Relaxed structures: MoSSe

One point defect at a time was put into MoSSe: Se vacancy (site 1 of 4); Se vacancy (site 3 of 4). The perfect cell has 36 atoms. Its lattice was held, and the atoms relaxed.

A neutral Se vacancy (site 1 of 4) in MoSSe (P3m1), 36-atom cell, relaxed in PBE+D3(BJ) (VASP):
{"group": "P31m", "cell": {"a": 5.562, "c": 24.796}, "sites": [["Mo", "1a", 0, 0, 0.1259], ["Mo", "1a", 0, 0, 0.6261], ["Mo", "2b", "1/3", "2/3", 0.1257], ["Mo", "2b", "1/3", "2/3", 0.6261], ["Mo", "3c", 0, 0.3292, 0.8679], ["Mo", "3c", 0, 0.3333, 0.3752], ["S", "1a", 0, 0, 0.3135], ["S", "1a", 0, 0, 0.807], ["S", "2b", "1/3", "2/3", 0.3135], ["S", "2b", "1/3", "2/3", 0.8064], ["S", "3c", 0, 0.3332, 0.6885], ["S", "3c", 0, 0.3334, 0.5638], ["Se", "1a", 0, 0, 0.4443], ["Se", "2b", "1/3", "2/3", 0.4443], ["Se", "2b", "1/3", "2/3", 0.9371], ["Se", "3c", 0, 0.3326, 0.0572], ["Se", "3c", 0, 0.3335, 0.1944]]}

A neutral Se vacancy (site 3 of 4) in MoSSe (P3m1), 36-atom cell, relaxed in PBE+D3(BJ) (VASP):
{"group": "P31m", "cell": {"a": 5.562, "c": 24.796}, "sites": [["Mo", "1a", 0, 0, 0.3751], ["Mo", "1a", 0, 0, 0.8669], ["Mo", "2b", "1/3", "2/3", 0.3751], ["Mo", "2b", "1/3", "2/3", 0.8669], ["Mo", "3c", 0, 0.6667, 0.6259], ["Mo", "3c", 0, 0.6715, 0.127], ["S", "1a", 0, 0, 0.5636], ["S", "1a", 0, 0, 0.6882], ["S", "2b", "1/3", "2/3", 0.5636], ["S", "2b", "1/3", "2/3", 0.6882], ["S", "3c", 0, 0.6666, 0.8052], ["S", "3c", 0, 0.667, 0.3134], ["Se", "1a", 0, 0, 0.059], ["Se", "2b", "1/3", "2/3", 0.0592], ["Se", "2b", "1/3", "2/3", 0.1958], ["Se", "3c", 0, 0.6667, 0.4442], ["Se", "3c", 0, 0.6668, 0.936]]}
